Magnetic moments of Y4Mn9O17 (P1)

The starting structure is that of Ca4Fe9O17 (C2), with Fe replaced by Mn, and Ca replaced by Y.

VASP relaxed the atoms and the lattice in PBE+U, with PBE PAW potentials (O, Mn_pv, Y_sv), a 520 eV cutoff, Gaussian smearing of 0.05 eV, U = 3.9 eV on Mn d and 4×4×2 k-points along the computed cell's own vectors. r2SCAN was run once at that geometry, with no U, from the same starting spins. The spins are collinear and spin–orbit coupling is left out, so no moment has an orbital part. An atom's moment is the part within a sphere round it, so the atoms' moments needn't add up to the cell's. In a test, such moments on V to Ni lay typically 0.2 to 0.4 μB from measured ordered moments. In a test, a search of spin orders like the one below ended with antiparallel spins for three in four known antiferromagnets, and with parallel ones for seven in eight ferromagnets.

Computing times, on virtual CPUs of a shared Intel Xeon server
Method | k-points | Work | Runs | Total CPU time
PBE+U (VASP) | 4×4×2 | 1 cell of 30 atoms, relaxed | 17 | 21 h
r2SCAN (VASP) | 4×4×2 | 1 cell of 30 atoms, fixed geometry | 1 | 3.2 h
A total includes any relaxation, mostly from another method's geometry, and further runs for band edges, spin states, other properties or references, whose cells and meshes can differ.

The PBE+U formation energy is against the pure elements, each relaxed by the same method but with no U on Mn. It includes the fitted corrections of Wang et al. (2021) that the Materials Project uses: −0.687 eV for each O and −1.668 eV for each Mn. In a test on known compounds, such values lay typically 0.05 eV per atom from measured enthalpies, and over 0.18 in one case of ten. It doesn't show whether the crystal is stable against other compounds.

The crystal is triclinic (P1). Its 30-atom cell in extended XYZ format, in Å:
30
Lattice="5.482 -3.1364 0.0506 5.4321 3.0491 0.0631 -1.6749 0.036 11.2009" pbc="T T T"
O 7.464 -0.1 11.085
O 1.762 0.07 0.27
O 3.915 -2.173 9.325
O 5.312 -2.135 1.95
O 1.878 0.914 9.296
O 7.275 0.883 2.116
O 5.606 1.049 9.221
O 3.664 0.994 1.994
O 3.691 -0.071 11.127
O 2.668 -1.479 7.001
O 6.678 -1.52 4.273
O 3.095 1.587 6.926
O 6.164 1.601 4.445
O 9.227 0.196 4.615
O -0.015 0.047 6.59
O 3.901 -0.012 4.668
O 5.576 -0.339 6.908
Mn 5.577 0.978 11.266
Mn 1.947 0.978 11.232
Mn 3.767 -2.115 11.231
Mn 0.142 -0.029 8.655
Mn 9.016 -0.112 2.6
Mn 7.346 0.099 5.524
Mn 1.942 0.133 5.78
Mn 4.604 1.632 5.649
Mn 4.646 -1.569 5.716
Y 3.798 -0.053 8.501
Y 5.457 -0.081 2.926
Y 1.706 0.011 2.66
Y 7.429 -0.063 8.573

Spin moments in μB, in the same order of atoms:
PBE+U: −0.01 0.00 −0.01 −0.01 0.06 0.02 0.02 0.05 0.00 0.04 0.03 0.04 0.03 −0.07 0.03 0.03 −0.06 −4.50 −3.92 3.79 4.55 4.54 −4.57 4.58 −3.85 3.89 −0.01 0.02 0.01 0.02
r2SCAN: −0.01 −0.01 0.02 0.03 0.05 0.03 0.02 0.04 −0.02 0.07 0.04 0.02 0.01 −0.07 0.05 0.04 −0.05 −4.33 −3.79 3.61 4.43 4.42 −4.46 4.48 −3.71 3.76 −0.01 0.03 0.01 0.03

Property | Method and value
Net spin moment of the 30-atom cell | PBE+U gives 5.00 μB, r2SCAN gives 5.00 μB
Formation energy | PBE+U gives −2.651 eV/atom
Volume | PBE+U gives 12.62 Å³ per atom

In PBE+U the state given has antiparallel spins that don't cancel, and a gap at the computed k-points. Its spins started with sizes of 5 μB on Mn. The crystal was first relaxed from a start with parallel spins, and two other patterns of signs were then tried at that geometry. The lower lay 10 meV per atom of Mn below the first state, so it was relaxed in its turn and is the one given. The first had parallel spins, with a net moment of 41.00 μB for this cell. An order that wasn't tried may lie lower. The relaxation kept the symmetry of the atoms and their starting spins. Any distortions of under 0.02 Å were then averaged out. The crystal started in the space group C2 and ended in P1. That change may belong to this one state at 0 K, and need not be seen in a sample.